Relaxed structures: In3Al2N3P2

In In3Al2N3P2, every In atom was replaced by Ga, As or Sb. Each began in the structure of In3Al2N3P2, and the atoms and the lattice relaxed within its symmetry.

In3Al2N3P2 (Cm), relaxed in PBEsol (VASP):
{"group": "Cm", "cell": {"a": 18.542, "b": 3.596, "c": 5.127, "beta": 104.04}, "sites": [["Al", "2a", 0.0801, 0.5, 0.5368], ["Al", "2a", 0.4036, 0, 0.4614], ["In", "2a", 0.0153, 0, 0.9686], ["In", "2a", 0.2027, 0, 0.2624], ["In", "2a", 0.303, 0.5, 0.7855], ["N", "2a", 0.0939, 0, 0.3748], ["N", "2a", 0.3106, 0, 0.5512], ["N", "2a", 0.4997, 0, 0.7088], ["P", "2a", 0.1833, 0.5, 0.9173], ["P", "2a", 0.4077, 0.5, 0.1832]]}

Ga3Al2N3P2 (Cm), relaxed in PBEsol (VASP):
{"group": "Cm", "cell": {"a": 17.763, "b": 3.417, "c": 4.826, "beta": 105.27}, "sites": [["Al", "2a", 0.0831, 0.5, 0.5388], ["Al", "2a", 0.4006, 0, 0.4667], ["Ga", "2a", 0.0153, 0, 0.9757], ["Ga", "2a", 0.2011, 0, 0.2568], ["Ga", "2a", 0.3001, 0.5, 0.7731], ["N", "2a", 0.0025, 0.5, 0.737], ["N", "2a", 0.0966, 0, 0.3503], ["N", "2a", 0.302, 0, 0.5547], ["P", "2a", 0.1915, 0.5, 0.9391], ["P", "2a", 0.4072, 0.5, 0.1578]]}

As3Al2N3P2 (Cm), relaxed in PBEsol (VASP):
{"group": "Cm", "cell": {"a": 20.222, "b": 3.256, "c": 5.068, "beta": 94.82}, "sites": [["Al", "2a", 0.084, 0.5, 0.5173], ["Al", "2a", 0.4189, 0, 0.5087], ["As", "2a", 0.1916, 0, 0.9175], ["As", "2a", 0.3236, 0.5, 0.1243], ["As", "2a", 0.4881, 0.5, 0.9308], ["N", "2a", 0.0057, 0.5, 0.6958], ["N", "2a", 0.1628, 0.5, 0.7275], ["N", "2a", 0.4057, 0.5, 0.3352], ["P", "2a", 0.0893, 0, 0.1877], ["P", "2a", 0.3302, 0, 0.8052]]}

Sb3Al2N3P2 (Cm), relaxed in PBEsol (VASP):
{"group": "Cm", "cell": {"a": 21.896, "b": 3.464, "c": 5.185, "beta": 102.96}, "sites": [["Al", "2a", 0.0747, 0.5, 0.5851], ["Al", "2a", 0.4181, 0, 0.4141], ["N", "2a", 0.0871, 0, 0.4545], ["N", "2a", 0.3462, 0, 0.5418], ["N", "2a", 0.494, 0, 0.6693], ["P", "2a", 0.1588, 0.5, 0.983], ["P", "2a", 0.4143, 0.5, 0.1082], ["Sb", "2a", 0.0165, 0, 0.9468], ["Sb", "2a", 0.1746, 0, 0.3355], ["Sb", "2a", 0.3158, 0.5, 0.7118]]}

As3Al2N3P2 (Cm), held on the lattice of In3Al2N3P2, relaxed in r2SCAN (VASP):
{"group": "Cm", "cell": {"a": 18.576, "b": 3.609, "c": 5.136, "beta": 104.01}, "sites": [["Al", "2a", 0.086, 0.5, 0.5956], ["Al", "2a", 0.4098, 0, 0.404], ["As", "2a", 0.0094, 0, 0.9189], ["As", "2a", 0.181, 0, 0.3214], ["As", "2a", 0.3066, 0.5, 0.6929], ["N", "2a", 0.0917, 0, 0.4413], ["N", "2a", 0.3349, 0, 0.5723], ["N", "2a", 0.4944, 0, 0.6911], ["P", "2a", 0.1818, 0.5, 0.0145], ["P", "2a", 0.4044, 0.5, 0.098]]}

As3Al2N3P2 (Cm), held on the lattice of In3Al2N3P2, relaxed in PBEsol (VASP):
{"group": "Cm", "cell": {"a": 18.544, "b": 3.595, "c": 5.129, "beta": 104.04}, "sites": [["Al", "2a", 0.085, 0.5, 0.5872], ["Al", "2a", 0.4095, 0, 0.4113], ["As", "2a", 0.0121, 0, 0.9272], ["As", "2a", 0.1827, 0, 0.3197], ["As", "2a", 0.305, 0.5, 0.6983], ["N", "2a", 0.0894, 0, 0.4259], ["N", "2a", 0.3327, 0, 0.5747], ["N", "2a", 0.495, 0, 0.6983], ["P", "2a", 0.1841, 0.5, 0.0052], ["P", "2a", 0.4046, 0.5, 0.1023]]}
